Relaxed structures: Hf4RhAu

In Hf4RhAu, a fraction x of the Au atoms was replaced by Ag. Every composition used one cell of 12 atoms with 2 of these sites, and the atoms and the lattice relaxed.

Hf4RhAu (P4/mmm), relaxed in TM (VASP):
{"group": "P4/mmm", "cell": {"a": 3.225, "c": 11.031}, "sites": [["Au", "1d", 0.5, 0.5, 0.5], ["Hf", "2g", 0, 0, 0.3315], ["Hf", "2h", 0.5, 0.5, 0.1487], ["Rh", "1a", 0, 0, 0]]}

Hf4RhAu (P4/mmm), relaxed in HSEsol (our DFT code):
{"group": "P4/mmm", "cell": {"a": 3.21, "c": 11.147}, "sites": [["Au", "1d", 0.5, 0.5, 0.5], ["Hf", "2g", 0, 0, 0.3304], ["Hf", "2h", 0.5, 0.5, 0.1478], ["Rh", "1a", 0, 0, 0]]}

Hf8Rh2AgAu (I4/mmm), relaxed in PBEsol (our DFT code):
{"group": "I4/mmm", "cell": {"a": 4.552, "c": 22.078}, "sites": [["Ag", "2b", 0, 0, 0.5], ["Au", "2a", 0, 0, 0], ["Hf", "4e", 0, 0, 0.1764], ["Hf", "4e", 0, 0, 0.3241], ["Hf", "8g", 0, 0.5, 0.0853], ["Rh", "4d", 0, 0.5, 0.25]]}

Hf8Rh2AgAu (I4/mmm), relaxed in LDA (VASP):
{"group": "I4/mmm", "cell": {"a": 4.514, "c": 21.77}, "sites": [["Ag", "2b", 0, 0, 0.5], ["Au", "2a", 0, 0, 0], ["Hf", "4e", 0, 0, 0.1764], ["Hf", "4e", 0, 0, 0.3242], ["Hf", "8g", 0, 0.5, 0.0851], ["Rh", "4d", 0, 0.5, 0.25]]}

Hf8Rh2AgAu (I4/mmm), relaxed in TM (VASP):
{"group": "I4/mmm", "cell": {"a": 4.554, "c": 22.165}, "sites": [["Ag", "2b", 0, 0, 0.5], ["Au", "2a", 0, 0, 0], ["Hf", "4e", 0, 0, 0.1762], ["Hf", "4e", 0, 0, 0.3243], ["Hf", "8g", 0, 0.5, 0.0851], ["Rh", "4d", 0, 0.5, 0.25]]}

Hf8Rh2AgAu (I4/mmm), relaxed in r2SCAN+SOC (our DFT code):
{"group": "I4/mmm", "cell": {"a": 4.569, "c": 22.371}, "sites": [["Ag", "2b", 0, 0, 0.5], ["Au", "2a", 0, 0, 0], ["Hf", "4e", 0, 0, 0.1765], ["Hf", "4e", 0, 0, 0.3242], ["Hf", "8g", 0, 0.5, 0.0852], ["Rh", "4d", 0, 0.5, 0.25]]}

Hf8Rh2AgAu (I4/mmm), relaxed in HSEsol (our DFT code):
{"group": "I4/mmm", "cell": {"a": 4.535, "c": 22.388}, "sites": [["Ag", "2b", 0, 0, 0.5], ["Au", "2a", 0, 0, 0], ["Hf", "4e", 0, 0, 0.1767], ["Hf", "4e", 0, 0, 0.3239], ["Hf", "8g", 0, 0.5, 0.0857], ["Rh", "4d", 0, 0.5, 0.25]]}

Hf8Rh2AgAu (I4/mmm), relaxed in HSE06 (our DFT code):
{"group": "I4/mmm", "cell": {"a": 4.572, "c": 22.647}, "sites": [["Ag", "2b", 0, 0, 0.5], ["Au", "2a", 0, 0, 0], ["Hf", "4e", 0, 0, 0.1769], ["Hf", "4e", 0, 0, 0.3238], ["Hf", "8g", 0, 0.5, 0.0861], ["Rh", "4d", 0, 0.5, 0.25]]}

Hf4RhAg (P4/mmm), relaxed in TM (VASP):
{"group": "P4/mmm", "cell": {"a": 3.219, "c": 11.125}, "sites": [["Ag", "1d", 0.5, 0.5, 0.5], ["Hf", "2g", 0, 0, 0.328], ["Hf", "2h", 0.5, 0.5, 0.1475], ["Rh", "1a", 0, 0, 0]]}

Hf4RhAg (P4/mmm), relaxed in HSEsol (our DFT code):
{"group": "P4/mmm", "cell": {"a": 3.206, "c": 11.24}, "sites": [["Ag", "1d", 0.5, 0.5, 0.5], ["Hf", "2g", 0, 0, 0.3263], ["Hf", "2h", 0.5, 0.5, 0.1464], ["Rh", "1a", 0, 0, 0]]}

Hf4RhAg (P4/mmm), relaxed in HSE06 (our DFT code):
{"group": "P4/mmm", "cell": {"a": 3.233, "c": 11.38}, "sites": [["Ag", "1d", 0.5, 0.5, 0.5], ["Hf", "2g", 0, 0, 0.3252], ["Hf", "2h", 0.5, 0.5, 0.146], ["Rh", "1a", 0, 0, 0]]}
